YInAlN3 (P-3m1)

This crystal was built from YScAlN3 (P3m1; itself made from ScN by substitution) by replacing Sc by In, then rearranging the In and Y atoms into a pattern of space group P-3m1.

Structure relaxed by PBE in a DFT program. Also run on that structure: the hybrid PBE0. Relaxed separately: the machine-learned potential PET-OMAD-S and r2SCAN.

Computing times, on virtual CPUs of a shared Intel Xeon (Granite Rapids) server
Method | k-points | One run
PBE | 9×9×2 | 33 s on 1 CPU
r2SCAN | 9×9×2 | 35 s on 1 CPU
PBE0 | 5×5×1 | 56 s on 1 CPU
PET-OMAD-S | n/a | under 1 s on 1 CPU
One run is the wall time to compute the 12-atom cell from scratch, at fixed geometry with those k-points, plus any analysis of its bands, orbitals and charges, which differs between methods.

The PBE0 k-mesh misses a band edge, which was reached by a step of 0.40 eV along the PBE bands.

Band gap (eV): PBE gives 1.35, PBE0 gives 3.13, r2SCAN gives 1.74
Formation energy (eV/atom): PBE gives −0.670, PET-OMAD-S gives −0.873, r2SCAN gives −0.916
Volume per atom (Å³): PBE gives 12.09, PET-OMAD-S gives 11.69, r2SCAN gives 11.84
Mean static permittivity: PBE gives 59.7
Bulk modulus (GPa): PBE gives 176, PET-OMAD-S gives 184
Harmonic-mean electron mass (m_e): PBE gives 0.430, r2SCAN gives 0.485

In PBE the gap is indirect; the valence edge is mainly N p; the conduction edge is mainly Y d.

At 0 K, PBE finds no imaginary vibration at the zone centre. In PBE another ordering, of space group P-3m1, lies 7 meV/atom lower.

Trigonal, P-3m1 (No. 164), with a = 3.263 Å, c = 15.734 Å
N 2c (0, 0, 0.2479), 2d (2/3, 1/3, 0.0698), 2d (1/3, 2/3, 0.4287)
Al 1a (0, 0, 0), 1b (0, 0, 1/2)
In 2d (1/3, 2/3, 0.1605)
Y 2d (2/3, 1/3, 0.3371)

Y has 6 N at 2.35 to 2.37 Å; Al has 6 N at 2.18 to 2.19 Å; In has 6 N at 2.33 to 2.36 Å.